Relaxed structures: ZrTiN

Films of ZrTiN with (010) faces were cut to different thicknesses. Each has the bulk's composition, and bare surfaces. Indices refer to the conventional cell of the ordered crystal (Cmmm). The in-plane lattice was held at the bulk's, and all atoms relaxed.

The (010) surface of ZrTiN (Cmmm), 3.8 Å film, relaxed in PBE (VASP):
6
Lattice="3.176 0 0 0 7.033 0 0 0 16.1878" pbc="T T F"
Zr 1.588 3.517 6.65
N 1.588 0 8.094
Ti 0 1.35 8.094
N 0 3.517 8.094
Ti 0 5.683 8.094
Zr 1.588 3.517 9.537

The (010) surface of ZrTiN (Cmmm), 7.7 Å film, relaxed in PBE (VASP):
12
Lattice="3.176 0 0 0 7.033 0 0 0 20.0257" pbc="T T F"
Zr 1.588 3.517 6.69
N 1.588 0 7.985
Ti 0 1.374 8.028
Ti 0 5.659 8.028
N 0 3.517 8.177
Zr 1.588 3.517 9.713
Zr 1.588 0 10.313
N 0 0 11.849
Ti 0 2.142 11.998
N 1.588 3.517 12.041
Ti 0 4.891 11.998
Zr 1.588 0 13.335

The (010) surface of ZrTiN (Cmmm), 11.5 Å film, relaxed in PBE (VASP):
18
Lattice="3.176 0 0 0 7.033 0 0 0 23.8635" pbc="T T F"
Zr 1.588 3.517 6.651
N 1.588 0 8.005
Ti 0 1.368 8.069
N 0 3.517 8.134
Ti 0 5.665 8.069
Zr 1.588 3.517 9.684
Zr 1.588 0 10.335
N 0 0 11.932
Ti 0 2.12 11.932
N 1.588 3.517 11.932
Ti 0 4.913 11.932
Zr 1.588 0 13.529
Zr 1.588 3.517 14.179
N 0 3.517 15.73
Ti 0 1.368 15.794
Ti 0 5.665 15.794
N 1.588 0 15.859
Zr 1.588 3.517 17.213

The (010) surface of ZrTiN (Cmmm), 15.4 Å film, relaxed in PBE (VASP):
24
Lattice="3.176 0 0 0 7.033 0 0 0 27.7013" pbc="T T F"
Zr 1.588 3.517 6.657
N 1.588 0 7.999
Ti 0 1.367 8.071
N 0 3.517 8.139
Ti 0 5.666 8.071
Zr 1.588 3.517 9.689
Zr 1.588 0 10.328
N 0 0 11.918
Ti 0 2.124 11.947
N 1.588 3.517 11.935
Ti 0 4.909 11.947
Zr 1.588 0 13.517
Zr 1.588 3.517 14.185
N 1.588 0 15.767
Ti 0 1.393 15.754
N 0 3.517 15.784
Ti 0 5.64 15.754
Zr 1.588 3.517 17.373
Zr 1.588 0 18.012
N 0 0 19.562
Ti 0 2.149 19.631
Ti 0 4.884 19.631
N 1.588 3.517 19.703
Zr 1.588 0 21.045
